Computed properties of Mg3ZnSe3Te (Pm)

This crystal was modelled from Cd3ZnSe3Te (Pm; itself made from CdSe by substitution) by replacing Cd by Mg.

How was it computed?
Structure relaxed by r2SCAN in our DFT code. Also run on that structure: G0W0@HSE06 (VASP). Relaxed separately: PBEsol (our DFT code).

Computing times, on virtual CPUs of a shared AMD EPYC server
Method | k-points | One run
r2SCAN (our DFT code) | 4×6×4 | 83 s on 1 CPU
PBEsol (our DFT code) | 4×6×4 | 63 s on 1 CPU
r2SCAN+SOC (our DFT code) | 4×6×4 | 1.9 min on 2 CPUs
HISS (our DFT code) | 3×4×3 | 98 s on 2 CPUs
HSE06 (VASP) | 3×4×3 | not given
G0W0@HSE06 (VASP) | 2×3×2 | not given
evGW0@r2SCAN (VASP) | 2×3×2 | not given
One run is the wall time to compute the 8-atom cell from scratch, at fixed geometry with those k-points, plus any analysis of its bands, orbitals and charges, which differs between methods. Semilocal runs correct the energies, forces and stresses of HISS (our DFT code) and HSE06 (VASP) for a coarse k-mesh, and a single run's time leaves them out.

The G0W0@HSE06 gap is rough, as its basis and k-mesh aren't fully converged. Spin-orbit coupling is left out of the properties listed below, though the crystal holds Te.

Where are the atoms?
{"space_group": "Pm (No. 6)", "abc_angstrom": [6.899, 4.26, 7.357], "angles": [90, 90.29, 90], "sites": [["Zn", "1a", 0.007, 0, 0.653], ["Se", "1a", 0.8818, 0, 0.339], ["Se", "1b", 0.3837, 0.5, 0.1718], ["Se", "1a", 0.365, 0, 0.6605], ["Mg", "1a", 0.5057, 0, 0.3357], ["Mg", "1b", 0.0107, 0.5, 0.1843], ["Mg", "1b", 0.4713, 0.5, 0.831], ["Te", "1b", 0.8782, 0.5, 0.8247]]}

What does the calculation predict?
Property | r2SCAN | G0W0@HSE06 | PBEsol
Band gap (eV) | 2.57 | 3.59 | 1.88
Formation energy (eV/atom) | −1.218 | n/a | −0.990
Volume per atom (Å³) | 27.03 | n/a | 26.75
Mean static permittivity | n/a | n/a | 8.3
Bulk modulus (GPa) | n/a | n/a | 48

In r2SCAN the gap is direct; the valence edge is mainly Te p; the conduction edge is mainly Mg s and Se s. The self-consistent evGW0@r2SCAN in the program VASP gives a band gap of 3.60 eV.

What is known of its stability?
At 0 K, r2SCAN finds no imaginary vibration at the zone centre.